Monoclinic Hf3Ru4N7 from first principles

This crystal was built from Hf3Nb4N7 (C2/m; itself made from NbN by substitution) by replacing Nb by V, then replacing V by Ru.

We optimised the atoms and lattice with plane-wave r2SCAN in our DFT code, keeping the symmetry. For comparison we relaxed it with the hybrid HSE06 (our DFT code) and PBEsol (our DFT code).

Computing times, on virtual CPUs of a shared AMD EPYC server
Method | k-points | One run
r2SCAN (our DFT code) | 11×11×4 | 83 s on 2 CPUs
PBEsol (our DFT code) | 11×11×4 | 96 s on 1 CPU
r2SCAN+SOC (our DFT code) | 11×11×4 | 95 s on 6 CPUs
HSE06 (our DFT code) | 10×10×4 | 82 s on 12 CPUs
One run is the wall time to compute the 14-atom cell from scratch, at fixed geometry with those k-points, plus any analysis of its bands, orbitals and charges, which differs between methods.

A machine-learned potential finds that this structure, once disturbed, distorts and gains at least 7 meV per atom. HSE06 tends to make a metal's bands too wide and its moments too large, so a GGA is often nearer to measurement. The density of states is a broadened average over interpolated bands, and can be 20% or more from the value at the Fermi level itself.

Method | Formation energy (eV/atom) | Volume per atom (Å³) | Density of states within 0.4 eV of E_F (states/eV per atom) | Highest phonon at Γ (cm⁻¹)
r2SCAN | −0.618 | 10.61 | 0.54 | n/a
HSE06 | −0.596 | 10.47 | 0.40 | n/a
PBEsol | −0.570 | 10.35 | 0.56 | 647

It has no band gap in r2SCAN, and the states at the Fermi level are mainly Ru d. It has none in HSE06 either. In VASP, PBEsol gives a formation energy of −0.642 eV/atom (while in our DFT code it gives −0.570 eV/atom). The machine-learned potential MACE-MPA-0 has no result, as it relaxes the crystal to another structure.

At 0 K, PBEsol finds it unstable, with imaginary vibration at the zone centre (down to 159i cm⁻¹).

The crystal is monoclinic, C2/m (No. 12), with a = 10.109 Å, b = 3.241 Å, c = 9.214 Å, β = 100.1°. Its sites are N 4i (0.2069, 0, 0.348), 2d (0, 1/2, 1/2), 4i (0.0693, 0, 0.791), 4i (0.6492, 0, 0.078); Ru 4i (0.5798, 0, 0.294), 4i (0.2808, 0, 0.142); Hf 4i (0.1461, 0, 0.594), 2a (0, 0, 0).